Monoclinic Al3Cu7 from first principles

This crystal was derived from Ni3Cu7 (Cm; itself made from Cu by substitution) by replacing Ni by Al.

Method
The geometry is from PBEsol (420 eV cutoff) under symmetry constraints. Values from the machine-learned potential PET-OMat-S follow a separate relaxation.

Computing times, on virtual CPUs of a shared AMD EPYC server
Method | k-points | One run
PBEsol | 12×5×12 | 3.4 min on 1 CPU
r2SCAN | 12×5×12 | 1.9 min on 2 CPUs
HSE06 | 11×5×11 | 3.6 min on 16 CPUs
PET-OMat-S | n/a | under 1 s on 1 CPU
One run is the wall time to compute the 10-atom cell from scratch, at fixed geometry with those k-points, plus any analysis of its bands, orbitals and charges, which differs between methods.

The density of states is a broadened average over interpolated bands, and can be 20% or more from the value at the Fermi level itself.

Properties
Property | Method and value
Formation energy (eV/atom) | PBEsol gives −0.120, PET-OMat-S gives −0.120
Volume per atom (Å³) | PBEsol gives 12.37, PET-OMat-S gives 12.75
Density of states at E_F (states/eV per atom) | PBEsol gives 0.23

It has no band gap in PBEsol. It has none in HSE06 either.

Stability
At 0 K, PET-OMat-S finds it unstable against strain.

Structure
data_Al3Cu7
_symmetry_space_group_name_H-M 'Cm'
_symmetry_Int_Tables_number 8
_cell_length_a 15.005
_cell_length_b 2.808
_cell_length_c 6.021
_cell_angle_alpha 90
_cell_angle_beta 102.79
_cell_angle_gamma 90
loop_
_atom_site_label
_atom_site_fract_x
_atom_site_fract_y
_atom_site_fract_z
Al1 0.4112 0 0.9025
Al2 0 0 0.2874
Al3 0.8011 0 0.1417
Cu1 0.3893 0 0.468
Cu2 0.0139 0 0.7211
Cu3 0.6154 0 0.5428
Cu4 0.5877 0 0.0613
Cu5 0.2042 0 0.3325
Cu6 0.1896 0 0.8733
Cu7 0.7875 0 0.6693